Relaxed structures: InGaSb2

In InGaSb2, every Sb atom was replaced by P or As. Each began in the structure of InGaSb2, and the atoms and the lattice relaxed within its symmetry.

InGaSb2 (P-4m2), relaxed in optB88-vdW (SIESTA):
{"group": "P-4m2", "cell": {"a": 4.557, "c": 6.453}, "sites": [["Ga", "1a", 0, 0, 0], ["In", "1c", 0.5, 0.5, 0.5], ["Sb", "2g", 0, 0.5, 0.7661]]}

InGaP2 (P-4m2), relaxed in revTPSS (VASP):
{"group": "P-4m2", "cell": {"a": 4.006, "c": 5.727}, "sites": [["Ga", "1a", 0, 0, 0], ["In", "1c", 0.5, 0.5, 0.5], ["P", "2g", 0, 0.5, 0.7722]]}

InGaAs2 (P-4m2), relaxed in revTPSS (VASP):
{"group": "P-4m2", "cell": {"a": 4.163, "c": 5.916}, "sites": [["As", "2g", 0, 0.5, 0.7707], ["Ga", "1a", 0, 0, 0], ["In", "1c", 0.5, 0.5, 0.5]]}

InGaAs2 (P-4m2), relaxed in optB88-vdW (SIESTA):
{"group": "P-4m2", "cell": {"a": 4.231, "c": 6.013}, "sites": [["As", "2g", 0, 0.5, 0.7686], ["Ga", "1a", 0, 0, 0], ["In", "1c", 0.5, 0.5, 0.5]]}

InGaAs2 (P-4m2), held on the lattice of InGaSb2, relaxed in r2SCAN (VASP):
{"group": "P-4m2", "cell": {"a": 4.485, "c": 6.366}, "sites": [["As", "2g", 0, 0.5, 0.7665], ["Ga", "1a", 0, 0, 0], ["In", "1c", 0.5, 0.5, 0.5]]}

InGaAs2 (P-4m2), held on the lattice of InGaSb2, relaxed in LDA (GPAW):
{"group": "P-4m2", "cell": {"a": 4.411, "c": 6.239}, "sites": [["As", "2g", 0, 0.5, 0.7657], ["Ga", "1a", 0, 0, 0], ["In", "1c", 0.5, 0.5, 0.5]]}

InGaAs2 (P-4m2), held on the lattice of InGaSb2, relaxed in revTPSS (VASP):
{"group": "P-4m2", "cell": {"a": 4.478, "c": 6.355}, "sites": [["As", "2g", 0, 0.5, 0.7672], ["Ga", "1a", 0, 0, 0], ["In", "1c", 0.5, 0.5, 0.5]]}
